Relaxed structures: SrPbHf2O6

Biaxial strain was applied to SrPbHf2O6 in the (001) plane. Positive strain is tensile. Indices refer to the conventional cell of the ordered crystal (Pmm2). On the tetragonal axes of the simpler crystal in which Sr and Pb aren't told apart, (001) is of the type {001}. The atoms and the rest of the lattice relaxed, so that the only stress is the imposed one.

SrPbHf2O6 (Pmm2), -3% biaxial strain in the (001) plane, relaxed in PBE (VASP):
{"group": "Pmm2", "cell": {"a": 4.016, "b": 8.051, "c": 4.368}, "sites": [["Hf", "2h", 0.5, 0.2518, 0.4302], ["O", "1c", 0.5, 0, 0.5226], ["O", "1d", 0.5, 0.5, 0.4945], ["O", "2g", 0, 0.2485, 0.5107], ["O", "2h", 0.5, 0.265, 0.9775], ["Pb", "1a", 0, 0, 0.8671], ["Sr", "1b", 0, 0.5, 0.8986]]}

SrPbHf2O6 (Pmm2), -1.5% biaxial strain in the (001) plane, relaxed in PBE (VASP):
{"group": "Pmm2", "cell": {"a": 4.079, "b": 8.175, "c": 4.248}, "sites": [["Hf", "2h", 0.5, 0.2522, 0.4432], ["O", "1c", 0.5, 0, 0.5146], ["O", "1d", 0.5, 0.5, 0.485], ["O", "2g", 0, 0.2499, 0.5023], ["O", "2h", 0.5, 0.2644, 0.972], ["Pb", "1a", 0, 0, 0.8695], ["Sr", "1b", 0, 0.5, 0.9153]]}

SrPbHf2O6 (Pmm2), +1.5% biaxial strain in the (001) plane, relaxed in PBE (VASP):
{"group": "Pmm2", "cell": {"a": 4.203, "b": 8.424, "c": 4.144}, "sites": [["Hf", "2h", 0.5, 0.2538, 0.4575], ["O", "1c", 0.5, 0, 0.5071], ["O", "1d", 0.5, 0.5, 0.4766], ["O", "2g", 0, 0.2509, 0.494], ["O", "2h", 0.5, 0.2667, 0.9709], ["Pb", "1a", 0, 0, 0.8566], ["Sr", "1b", 0, 0.5, 0.9345]]}

SrPbHf2O6 (Pmm2), +3% biaxial strain in the (001) plane, relaxed in PBE (VASP):
{"group": "Pmm2", "cell": {"a": 4.265, "b": 8.549, "c": 4.114}, "sites": [["Hf", "2h", 0.5, 0.2548, 0.4614], ["O", "1c", 0.5, 0, 0.5062], ["O", "1d", 0.5, 0.5, 0.476], ["O", "2g", 0, 0.2512, 0.4931], ["O", "2h", 0.5, 0.2685, 0.9718], ["Pb", "1a", 0, 0, 0.8459], ["Sr", "1b", 0, 0.5, 0.939]]}

SrPbHf2O6 (Pmm2), +3% biaxial strain in the (001) plane, other dimensions held, relaxed in PBE (VASP):
{"group": "Pmm2", "cell": {"a": 4.265, "b": 8.549, "c": 4.185}, "sites": [["Hf", "2h", 0.5, 0.2551, 0.4586], ["O", "1c", 0.5, 0, 0.5082], ["O", "1d", 0.5, 0.5, 0.4811], ["O", "2g", 0, 0.2514, 0.4967], ["O", "2h", 0.5, 0.2681, 0.9749], ["Pb", "1a", 0, 0, 0.8412], ["Sr", "1b", 0, 0.5, 0.9287]]}
